Relaxed structures: YbNi2As2

Superlattices of YbNi2As2 and YbPt2As2 were built with (001) interfaces. Each has n planes of Ni and then n of Pt, and n was varied. Each stands free: its atoms and lattice relaxed, so the two kinds of layer share one in-plane lattice. The two pure crystals are given unstrained, in the same structure.

YbNi2As2 (I4/mmm), relaxed in PBEsol:
{"group": "I4/mmm", "cell": {"a": 3.972, "c": 9.839}, "sites": [["As", "4e", 0, 0, 0.3718], ["Ni", "4d", 0, 0.5, 0.25], ["Yb", "2a", 0, 0, 0]]}

YbNiPtAs2 (Cmme), 1 + 1 superlattice, unstable to distortion according to a learned potential, relaxed in PBEsol:
{"group": "Cmme", "cell": {"a": 5.532, "b": 6.236, "c": 9.959}, "sites": [["As", "4g", 0, 0.25, 0.1424], ["As", "4g", 0, 0.25, 0.3938], ["Ni", "4b", 0.25, 0, 0.5], ["Pt", "4a", 0.25, 0, 0], ["Yb", "4g", 0, 0.25, 0.7418]]}

YbNiPtAs2 (P4/mmm), 2 + 2 superlattice, unstable to distortion according to a learned potential, relaxed in PBEsol:
{"group": "P4/mmm", "cell": {"a": 4.088, "c": 20.444}, "sites": [["As", "2g", 0, 0, 0.0618], ["As", "2g", 0, 0, 0.4385], ["As", "2h", 0.5, 0.5, 0.2063], ["As", "2h", 0.5, 0.5, 0.3288], ["Ni", "4i", 0, 0.5, 0.3831], ["Pt", "4i", 0, 0.5, 0.1363], ["Yb", "1c", 0.5, 0.5, 0], ["Yb", "1d", 0.5, 0.5, 0.5], ["Yb", "2g", 0, 0, 0.2639]]}

YbPt2As2 (Fmmm), unstable to distortion according to a learned potential, relaxed in PBEsol:
{"group": "Fmmm", "cell": {"a": 5.444, "b": 7.506, "c": 9.222}, "sites": [["As", "8i", 0, 0, 0.3642], ["Pt", "8f", 0.25, 0.25, 0.25], ["Yb", "4a", 0, 0, 0]]}
